Relaxed structures: Pd2AuAg2In2

One point defect at a time was put into Pd2AuAg2In2: Pd-on-Au antisite; B interstitial. The perfect cell has 28 atoms. Its lattice was held, and the atoms relaxed.

A neutral Pd-on-Au antisite in Pd2AuAg2In2 (C2/m), 28-atom cell, relaxed in r2SCAN:
{"group": "C2/m", "cell": {"a": 12.958, "b": 8.317, "c": 9.281, "beta": 96.28}, "sites": [["Ag", "4i", 0.1438, 0.5, 0.4232], ["Ag", "4i", 0.1485, 0, 0.4307], ["Ag", "8j", 0.1463, 0.2489, 0.9272], ["Au", "2b", 0, 0.5, 0], ["Au", "4h", 0, 0.248, 0.5], ["In", "4i", 0.0907, 0.5, 0.7141], ["In", "4i", 0.0916, 0, 0.7222], ["In", "8j", 0.0902, 0.2434, 0.2123], ["Pd", "2a", 0, 0, 0], ["Pd", "4i", 0.2094, 0.5, 0.1384], ["Pd", "4i", 0.2142, 0, 0.138], ["Pd", "8j", 0.2119, 0.2496, 0.6385]]}

A neutral Pd-on-Au antisite in Pd2AuAg2In2 (C2/m), 28-atom cell, relaxed in PBEsol:
{"group": "C2/m", "cell": {"a": 12.869, "b": 8.238, "c": 9.182, "beta": 96.77}, "sites": [["Ag", "4i", 0.1433, 0.5, 0.4225], ["Ag", "4i", 0.1477, 0, 0.4292], ["Ag", "8j", 0.1458, 0.2492, 0.9261], ["Au", "2b", 0, 0.5, 0], ["Au", "4h", 0, 0.2479, 0.5], ["In", "4i", 0.0898, 0.5, 0.7128], ["In", "4i", 0.0906, 0, 0.7203], ["In", "8j", 0.0892, 0.2438, 0.2109], ["Pd", "2a", 0, 0, 0], ["Pd", "4i", 0.2102, 0.5, 0.1377], ["Pd", "4i", 0.2146, 0, 0.1372], ["Pd", "8j", 0.2126, 0.2496, 0.6377]]}

A neutral B interstitial in Pd2AuAg2In2 (C2/m), 28-atom cell, relaxed in r2SCAN:
29
Lattice="-0.7333 4.1585 6.4376 -0.7333 -4.1585 6.4376 9.2806 0 0.0347" pbc="T T T"
In 6.466 0.005 1.126
Ag 3.773 -0.015 1.911
Pd 0.999 0.012 2.646
B 7.521 2.079 3.427
Pd 7.606 0.066 3.643
Pd 2.967 -2.079 3.683
Pd 2.971 2.079 3.703
Ag 0.167 -2.079 4.473
Ag 0.239 2.079 4.465
Ag 4.847 0.019 4.572
In 6.701 -2.079 5.227
In 2.084 -0.016 5.18
In 6.603 2.079 5.602
Au -0.587 0.062 6.323
Au 3.912 -2.079 6.394
Au 3.781 2.079 6.448
In 1.265 -2.079 7.588
In 5.733 -0.005 7.563
In 1.144 2.079 7.6
Ag 7.775 -2.079 7.924
Ag 3.04 0.015 8.349
Ag 7.668 2.079 8.322
Pd 0.266 -0.012 9.084
Pd 4.885 -2.079 9.157
Pd 4.922 2.079 9.173
Pd 6.873 -0.066 10.08
Ag 4.113 -0.019 11.01
In 1.351 0.016 11.618
Au -1.32 -0.062 12.76

A neutral B interstitial in Pd2AuAg2In2 (C2/m), 28-atom cell, relaxed in PBEsol:
29
Lattice="-0.7542 4.1188 6.39 -0.7542 -4.1188 6.39 9.1822 0 -0.007" pbc="T T T"
In 6.393 0.004 1.083
Ag 3.717 -0.01 1.858
Pd 0.969 0.018 2.63
B 7.461 2.059 3.374
Pd 2.926 -2.059 3.63
Pd 7.517 0.05 3.583
Pd 2.927 2.059 3.65
Ag 0.158 -2.059 4.452
Ag 4.774 0.013 4.507
Ag 0.225 2.059 4.461
In 2.046 -0.018 5.148
In 6.612 -2.059 5.163
In 6.499 2.059 5.509
Au 3.856 -2.059 6.327
Au -0.636 0.06 6.28
Au 3.729 2.059 6.376
In 1.205 -2.059 7.498
In 5.639 -0.004 7.473
In 1.091 2.059 7.523
Ag 7.649 -2.059 7.841
Ag 2.963 0.01 8.248
Ag 7.55 2.059 8.216
Pd 0.214 -0.018 9.02
Pd 4.794 -2.059 9.075
Pd 4.82 2.059 9.074
Pd 6.763 -0.05 9.973
Ag 4.02 -0.013 10.897
In 1.292 0.018 11.538
Au -1.39 -0.06 12.67
